Zr2Hf3N5 (I4/mmm)

Zr2Hf3N5 was built from Zr2Nb3N5 (I4/mmm; itself made from NbN by substitution) by replacing Nb by Hf.

VASP relaxed the cell in PBEsol, with PBE PAW potentials (N, Zr_sv, Hf_pv), a 520 eV cutoff, Gaussian smearing of 0.1 eV. A copy was also relaxed with the machine-learned potential PET-OMat-S.

Computing times, on virtual CPUs of a shared server
Method | k-points | One run
PBEsol (VASP) | 9×9×9 | 2.6 min on 2 CPUs
PET-OMat-S | n/a | under 1 s on 1 CPU
One run is the wall time to compute the 10-atom cell from scratch, at fixed geometry with those k-points, plus any analysis of its bands, orbitals and charges, which differs between methods.

The density of states is a broadened average over interpolated bands, and can be 20% or more from the value at the Fermi level itself.

Tetragonal, I4/mmm (No. 139), with a = 3.193 Å, c = 22.579 Å
N 4e (0, 0, 0.0990), 4e (0, 0, 0.3017), 2b (0, 0, 1/2)
Zr 4e (0, 0, 0.2004)
Hf 4e (0, 0, 0.4003), 2a (0, 0, 0)

Property | PBEsol | PET-OMat-S
Formation energy (eV/atom) | −1.979 | −1.811
Volume per atom (Å³) | 11.51 | 11.84
Bulk modulus (GPa) | n/a | 247
Density of states at E_F (states/eV per atom) | 0.31 | n/a

It has no band gap in PBEsol, and the states at the Fermi level are mainly Hf d and Zr d.

At 0 K, PET-OMat-S finds no imaginary vibration in a supercell of 40 atoms.